Relaxed structures: Mo4Se7S

One point defect at a time was put into a sheet of Mo4Se7S: Se vacancy (site 1 of 3); Mo vacancy (next to 6 Se). The perfect cell has 36 atoms. Its lattice was held, and the atoms relaxed.

A sheet of Mo4Se7S, relaxed in PBEsol (GPAW):
36
Lattice="-9.7487 5.6284 0 0 -11.2569 0 0 0 16.3806" pbc="T T F"
Se -0.002 -9.382 6.506
Se -4.874 -6.565 6.506
Se -6.498 -3.753 6.506
Se -3.251 -3.753 6.506
Se -8.124 -0.936 6.506
Se -1.625 -0.936 6.506
Se -9.747 1.875 6.506
Se -6.501 1.875 6.506
Se -3.248 1.875 6.506
S -1.625 -6.566 6.673
S -4.874 -0.938 6.673
S -8.124 4.69 6.673
Mo -1.625 -8.425 8.178
Mo -6.515 -5.637 8.178
Mo -3.234 -5.637 8.178
Mo -0.015 -5.637 8.178
Mo -8.124 -2.814 8.177
Mo -4.874 -2.796 8.178
Mo -1.625 -2.814 8.177
Mo -6.484 -0.009 8.178
Mo -3.265 -0.009 8.178
Mo -8.124 2.832 8.178
Mo -4.874 2.814 8.177
Mo -9.733 5.62 8.178
Se -0.002 -9.382 9.843
Se -4.874 -6.565 9.843
Se -6.498 -3.753 9.843
Se -3.251 -3.753 9.843
Se -8.124 -0.936 9.843
Se -1.625 -0.936 9.843
Se -9.747 1.875 9.843
Se -6.501 1.875 9.843
Se -3.248 1.875 9.843
Se -1.625 -6.566 9.877
Se -4.874 -0.938 9.877
Se -8.124 4.69 9.877

A neutral Se vacancy (site 1 of 3) in a sheet of Mo4Se7S, 36-atom cell, relaxed in PBEsol (GPAW):
35
Lattice="-9.7487 5.6284 0 0 -11.2569 0 0 0 16.3806" pbc="T T F"
Se -3.227 -9.383 6.499
Se -0.023 -9.383 6.499
Se -4.865 -6.546 6.499
Se -6.497 -3.753 6.535
Se -3.263 -3.771 6.499
Se -8.134 -0.917 6.499
Se -1.625 -0.936 6.535
Se -9.736 1.857 6.499
Se -6.501 1.875 6.535
S -1.625 -6.566 6.572
S -4.874 -0.938 6.704
S -8.124 4.69 6.704
Mo -1.625 -8.345 8.121
Mo -3.165 -5.677 8.121
Mo -0.085 -5.677 8.121
Mo -4.843 -8.424 8.172
Mo -9.735 -5.627 8.202
Mo -6.505 -5.641 8.202
Mo -1.625 -2.851 8.172
Mo -8.155 -2.796 8.172
Mo -4.866 -2.803 8.202
Mo -6.493 -0.012 8.202
Mo -3.263 0.001 8.202
Mo -8.132 2.825 8.202
Se -3.198 -9.305 9.833
Se -0.052 -9.304 9.833
Se -4.783 -6.56 9.833
Se -3.209 -3.835 9.833
Se -0.04 -3.835 9.833
Se -8.216 -0.932 9.833
Se -6.519 -3.741 9.85
Se -1.625 -0.961 9.85
Se -4.874 -0.938 9.903
Se -6.479 1.888 9.85
Se -8.124 4.69 9.903

A neutral Mo vacancy (next to 6 Se) in a sheet of Mo4Se7S, 36-atom cell, spin-polarized, relaxed in PBEsol (GPAW):
35
Lattice="-9.7487 5.6284 0 0 -11.2569 0 0 0 16.3806" pbc="T T F"
Se -3.226 -9.374 6.507
Se -4.892 -6.55 6.507
Se -9.668 -3.706 6.532
Se -6.58 -3.706 6.532
Se -3.273 -3.746 6.507
Se -8.124 -1.031 6.532
Se -1.608 -0.921 6.507
Se -9.743 1.853 6.507
Se -6.505 1.853 6.507
S -1.63 -6.564 6.672
S -4.869 -0.935 6.672
S -8.124 4.685 6.672
Mo -1.606 -8.411 8.178
Mo -0.018 -5.661 8.178
Mo -9.712 -5.628 8.178
Mo -6.536 -5.628 8.178
Mo -3.244 -5.632 8.178
Mo -4.893 -2.782 8.178
Mo -1.625 -2.814 8.177
Mo -6.481 -0.032 8.178
Mo -3.255 -0.003 8.178
Mo -8.124 2.821 8.178
Mo -4.874 2.814 8.177
Se -3.23 -9.375 9.843
Se -4.889 -6.552 9.843
Se -9.652 -3.696 9.808
Se -6.596 -3.696 9.808
Se -3.269 -3.747 9.843
Se -8.124 -1.05 9.808
Se -1.61 -0.924 9.843
Se -9.744 1.856 9.843
Se -6.504 1.856 9.843
Se -1.629 -6.564 9.882
Se -4.871 -0.936 9.882
Se -8.124 4.686 9.882
